Hexagonal AlTaS4 from first principles

AlTaS4 was modelled from FeTaS4 (P-6m2; itself made from MoS2 by substitution) by replacing Fe by Al.

VASP relaxed the cell in PBE+D3(BJ), with PBE PAW potentials (Al, S, Ta_pv), a 500 eV cutoff, Gaussian smearing of 0.1 eV.

Computing times, on virtual CPUs of a shared server
Method | k-points | One run
PBE+D3(BJ) (VASP) | 12×12×3 | 1.9 min on 1 CPU
LAK (VASP) | 12×12×3 | 4.4 min on 2 CPUs
One run is the wall time to compute the 6-atom cell from scratch, at fixed geometry with those k-points, plus any analysis of its bands, orbitals and charges, which differs between methods.

A machine-learned potential finds that this structure, once disturbed, distorts and gains at least 57 meV per atom. The density of states is a broadened average over interpolated bands, and can be 20% or more from the value at the Fermi level itself. The formation energy's elemental references include the S8 molecule.

Property | PBE+D3(BJ)
Formation energy (eV/atom) | −0.848
Volume per atom (Å³) | 18.15
Density of states at E_F (states/eV per atom) | 0.92

It has no band gap in PBE+D3(BJ), and the states at the Fermi level are mainly S p and Ta d.

data_AlTaS4
_symmetry_space_group_name_H-M 'P-6m2'
_symmetry_Int_Tables_number 187
_cell_length_a 3.362
_cell_length_b 3.362
_cell_length_c 11.126
_cell_angle_alpha 90
_cell_angle_beta 90
_cell_angle_gamma 120
loop_
_atom_site_label
_atom_site_fract_x
_atom_site_fract_y
_atom_site_fract_z
S1 0.6667 0.3333 0.3752
S2 0.3333 0.6667 0.1384
Al1 0.3333 0.6667 0.5
Ta1 0.6667 0.3333 0